Relaxed structures: MoPt2

Films of MoPt2 with (001) faces were cut to different thicknesses. Each has the bulk's composition, and bare surfaces. The in-plane lattice was held at the bulk's, and all atoms relaxed.

The (001) surface of MoPt2 (Immm), 4.1 Å film, relaxed in PBEsol (VASP):
3
Lattice="3.9344 0 0 0 2.7432 0 0 0 15.6994" pbc="T T F"
Pt 0 0 6.502
Mo 1.967 1.372 7.85
Pt 0 0 9.198

The (001) surface of MoPt2 (Immm), 8.3 Å film, relaxed in PBEsol (VASP):
6
Lattice="3.9344 0 0 0 2.7432 0 0 0 19.8298" pbc="T T F"
Pt 0 0 6.563
Mo 1.967 1.372 7.863
Pt 0 0 9.23
Pt 1.967 1.372 10.6
Mo 0 0 11.967
Pt 1.967 1.372 13.267

The (001) surface of MoPt2 (Immm), 12.4 Å film, relaxed in PBEsol (VASP):
9
Lattice="3.9344 0 0 0 2.7432 0 0 0 23.9601" pbc="T T F"
Pt 0 0 6.561
Mo 1.967 1.372 7.848
Pt 0 0 9.235
Pt 1.967 1.372 10.633
Mo 0 0 11.98
Pt 1.967 1.372 13.327
Pt 0 0 14.725
Mo 1.967 1.372 16.112
Pt 0 0 17.399

The (001) surface of MoPt2 (Immm), 16.5 Å film, relaxed in PBEsol (VASP):
12
Lattice="3.9344 0 0 0 2.7432 0 0 0 28.0905" pbc="T T F"
Pt 0 0 6.569
Mo 1.967 1.372 7.851
Pt 0 0 9.236
Pt 1.967 1.372 10.633
Mo 0 0 11.969
Pt 1.967 1.372 13.326
Pt 0 0 14.764
Mo 1.967 1.372 16.122
Pt 0 0 17.458
Pt 1.967 1.372 18.854
Mo 0 0 20.239
Pt 1.967 1.372 21.522
